Relaxed structures: TiMoN2

Films of TiMoN2 with (10-10) faces were cut to different thicknesses. Each has the bulk's composition, and bare surfaces. The in-plane lattice was held at the bulk's, and all atoms relaxed.

The (10-10) surface of TiMoN2 (P-3m1), 4.9 Å film, relaxed in r2SCAN (VASP):
8
Lattice="2.8629 0 0 0 5.5422 0 0 0 17.0859" pbc="T T F"
N 0 4.172 6.695
Ti 1.431 5.392 7.206
Mo 1.431 2.778 7.461
N 0 1.281 7.938
N 1.431 4.261 9.148
Mo 0 2.764 9.625
Ti 0 0.15 9.88
N 1.431 1.37 10.391

The (10-10) surface of TiMoN2 (P-3m1), 7.4 Å film, relaxed in r2SCAN (VASP):
12
Lattice="2.8629 0 0 0 5.5422 0 0 0 19.5374" pbc="T T F"
N 0 4.127 6.672
Ti 1.431 5.38 7.194
Mo 1.431 2.781 7.446
N 0 1.284 8.008
N 1.431 4.259 8.972
Ti 0 0 9.769
Mo 0 2.771 9.769
N 1.431 1.283 10.565
N 0 4.258 11.529
Mo 1.431 2.761 12.091
Ti 1.431 0.163 12.343
N 0 1.415 12.866

The (10-10) surface of TiMoN2 (P-3m1), 9.8 Å film, relaxed in r2SCAN (VASP):
16
Lattice="2.8629 0 0 0 5.5422 0 0 0 21.9889" pbc="T T F"
N 0 4.106 6.64
Ti 1.431 5.343 7.163
Mo 1.431 2.758 7.48
N 0 1.266 7.887
N 1.431 4.266 8.955
Mo 0 2.773 9.679
Ti 0 0.02 9.776
N 1.431 1.363 10.593
N 0 4.179 11.396
Ti 1.431 5.523 12.213
Mo 1.431 2.77 12.31
N 0 1.276 13.034
N 1.431 4.276 14.101
Mo 0 2.784 14.509
Ti 0 0.199 14.826
N 1.431 1.437 15.349
